Relaxed structures: RhO2

The amount of F in RhO2 was varied, by putting it in place of one O atom in cells of 24, 12 and 6 atoms. In each cell the atoms and the lattice relaxed.

F substituting for O in RhO2 (P42/mnm), 6.25% F, relaxed in r2SCAN (VASP):
{"group": "Imm2", "cell": {"a": 6.342, "b": 12.4, "c": 6.403}, "sites": [["F", "2a", 0, 0, 0.3012], ["O", "2a", 0, 0, 0.6871], ["O", "2b", 0, 0.5, 0.3074], ["O", "2b", 0, 0.5, 0.6954], ["O", "4d", 0, 0.2514, 0.6958], ["O", "4d", 0, 0.2515, 0.3091], ["O", "8e", 0.193, 0.124, 0.9986], ["O", "8e", 0.1934, 0.3741, 0.0009], ["Rh", "2a", 0, 0, 0.981], ["Rh", "2b", 0, 0.5, 0.0015], ["Rh", "4d", 0, 0.1296, 0.5059], ["Rh", "4d", 0, 0.2494, 0.0026], ["Rh", "4d", 0, 0.3762, 0.5008]]}

F substituting for O in RhO2 (P42/mnm), 6.25% F, relaxed in PBEsol (VASP):
{"group": "Imm2", "cell": {"a": 6.309, "b": 12.346, "c": 6.369}, "sites": [["F", "2a", 0, 0, 0.3011], ["O", "2a", 0, 0, 0.6865], ["O", "2b", 0, 0.5, 0.3078], ["O", "2b", 0, 0.5, 0.6954], ["O", "4d", 0, 0.2514, 0.6958], ["O", "4d", 0, 0.2516, 0.3091], ["O", "8e", 0.1927, 0.124, 0.9992], ["O", "8e", 0.1933, 0.3742, 0.0005], ["Rh", "2a", 0, 0, 0.9808], ["Rh", "2b", 0, 0.5, 0.0017], ["Rh", "4d", 0, 0.1295, 0.5057], ["Rh", "4d", 0, 0.2494, 0.0024], ["Rh", "4d", 0, 0.3762, 0.5009]]}

F substituting for O in RhO2 (P42/mnm), 12.5% F, relaxed in r2SCAN (VASP):
12
Lattice="-0.0465 -4.5288 -3.1038 -4.5288 -0.0465 -3.1038 4.5288 0.0465 -3.1038" pbc="T T T"
O -0.915 -3.666 -7.772
Rh -0.02 -4.502 -6.208
O 1.377 -3.105 -6.208
Rh 2.274 -2.209 -4.699
O 0.863 -0.869 -4.668
O -0.915 -3.666 -4.644
Rh -2.255 -2.255 -4.613
F 1.334 -3.148 -3.104
O -1.382 -1.382 -3.104
O 3.11 -1.373 -3.104
Rh 4.446 -0.037 -3.104
O 0.863 -0.869 -1.54

F substituting for O in RhO2 (P42/mnm), 12.5% F, relaxed in PBEsol (VASP):
12
Lattice="-0.0482 -4.5052 -3.0905 -4.5052 -0.0482 -3.0905 4.5052 0.0482 -3.0905" pbc="T T T"
O -0.91 -3.646 -7.739
Rh -0.024 -4.481 -6.181
O 1.368 -3.089 -6.181
Rh 2.26 -2.197 -4.677
O -0.91 -3.646 -4.623
Rh -2.245 -2.245 -4.594
O 0.859 -0.862 -4.648
F 1.326 -3.131 -3.09
O -1.374 -1.374 -3.09
O 3.091 -1.366 -3.09
Rh 4.422 -0.035 -3.09
O 0.859 -0.862 -1.533

F substituting for O in RhO2 (P42/mnm), 25% F, relaxed in r2SCAN (VASP):
6
Lattice="0 0 3.0971 4.5929 0.1146 0 0.1146 4.5929 0" pbc="T T T"
F 1.426 1.426 0
O 3.279 3.279 0
Rh 4.641 4.641 0
O 3.724 0.984 1.549
Rh 2.423 2.423 1.549
O 0.984 3.724 1.549

F substituting for O in RhO2 (P42/mnm), 25% F, relaxed in PBEsol (VASP):
6
Lattice="0 0 3.0914 4.5743 0.1394 0 0.1394 4.5743 0" pbc="T T T"
F 1.419 1.419 0
O 3.284 3.284 0
Rh 4.641 4.641 0
O 3.719 1.004 1.546
Rh 2.431 2.431 1.546
O 1.004 3.719 1.546
